Na2AuBr (Fm-3m)

This crystal was built from Cs2AuBr (Fm-3m) by replacing Cs by Na.

Method
PBEsol: plane-wave DFT (VASP), gave the structure
HSEsol: hybrid DFT (VASP), relaxed for itself
PBEsol+SOC: plane-wave DFT (GPAW), at the PBEsol geometry
PET-MAD-S 1.6: machine-learned potential, relaxed for itself

Computing times, on virtual CPUs of a shared Intel Xeon server
Method | k-points | One run
PBEsol (VASP) | 6×6×6 | not given
PBEsol+SOC (GPAW) | 6×6×6 | 27 s on 2 CPUs
r2SCAN (GPAW) | 6×6×6 | 41 s on 2 CPUs
HSEsol (VASP) | 3×3×3 | not given
PET-MAD-S 1.6 | n/a | 1.3 s on 1 CPU
One run is the wall time to compute the 4-atom cell from scratch, at fixed geometry with those k-points, plus any analysis of its bands, orbitals and charges, which differs between methods. Semilocal runs correct the energies, forces and stresses of HSEsol (VASP) for a coarse k-mesh, and a single run's time leaves them out.

A machine-learned potential finds that this structure, once disturbed, distorts and gains at least 126 meV per atom. The formation energy's elemental references include the Br2 molecule. HSEsol is HSE06's screened hybrid on PBEsol in place of PBE.

Structure
The crystal is cubic (Fm-3m). Its primitive cell in fractional coordinates:
a, b, c = 5.12, 5.12, 5.12 Å; α, β, γ = 60°, 60°, 60°
Br 0.5 0.5 0.5
Na 0.25 0.25 0.25
Na 0.75 0.75 0.75
Au 0 0 0

Stability
At 0 K, PBEsol finds no imaginary vibration at the zone centre, though PET-MAD-S 1.6 finds a vibration that is very soft or unstable.

Properties
Property | PBEsol | HSEsol | PBEsol+SOC | PET-MAD-S 1.6
Band gap (eV) | 1.07 | 1.54 | 0.98 | n/a
Formation energy (eV/atom) | −0.732 | n/a | n/a | −0.896
Volume per atom (Å³) | 23.72 | 24.03 | n/a | 24.21
Bulk modulus (GPa) | 25 | n/a | n/a | 23
Harmonic-mean electron mass (m_e) | 0.234 | 0.242 | 0.228 | n/a
Harmonic-mean hole mass (m_e) | 0.31 | 0.32 | 0.30 | n/a
Shear modulus (GPa) | 10 | n/a | n/a | 12
Debye temperature from elasticity (K) | 157 | n/a | n/a | 168
Highest TO phonon at Γ (cm⁻¹) | 149 | n/a | n/a | 145

In PBEsol the gap is direct; the valence edge is mainly Au s and Br p; the conduction edge is mainly Na s and Au p. Local-orbital vdW-DF-cx in the program SIESTA disagrees on the highest TO phonon at Γ, giving 187 cm⁻¹.